Computed properties of ZnSiSb2 (R3m)

This crystal was derived from ZnGeN2 (R3m; itself made from GaSb by substitution) by replacing Ge by Si, then replacing N by Sb.

We optimised the atoms and lattice with plane-wave PBEsol in VASP, keeping the symmetry. For comparison we relaxed it with the machine-learned potential PET-OMat-S.

Computing times, on virtual CPUs of a shared server
Method | k-points | One run
PBEsol (VASP) | 12×12×12 | 2.7 min on 1 CPU
LAK (VASP) | 12×12×12 | 5.2 min on 8 CPUs
PET-OMat-S | n/a | under 1 s on 1 CPU
One run is the wall time to compute the 4-atom cell from scratch, at fixed geometry with those k-points, plus any analysis of its bands, orbitals and charges, which differs between methods.

The density of states is a broadened average over interpolated bands, and can be 20% or more from the value at the Fermi level itself. The Fermi velocity is from interpolated bands, which at times puts it 10 to 20% too low.

The crystal is trigonal (R3m). Its primitive cell in extended XYZ format, in Å:
4
Lattice="0 4.2773 0 0 2.1386 -3.7042 -6.9119 -2.1386 1.2347" pbc="T T T"
Sb -6.139 2.139 -1.235
Sb -2.52 0 0
Zn -6.76 4.277 -2.469
Si -3.589 2.139 -1.235

Property | PBEsol | PET-OMat-S
Formation energy (eV/atom) | 0.128 | 0.100
Volume per atom (Å³) | 27.38 | 28.70
Bulk modulus (GPa) | n/a | 45
Density of states at E_F (states/eV per atom) | 0.22 | n/a
Mean Fermi velocity (10⁵ m/s) | 4.8 | n/a

It has no band gap in PBEsol.

At 0 K, PET-OMat-S finds a vibration that is very soft or unstable. In PBEsol it is unstable against its elements.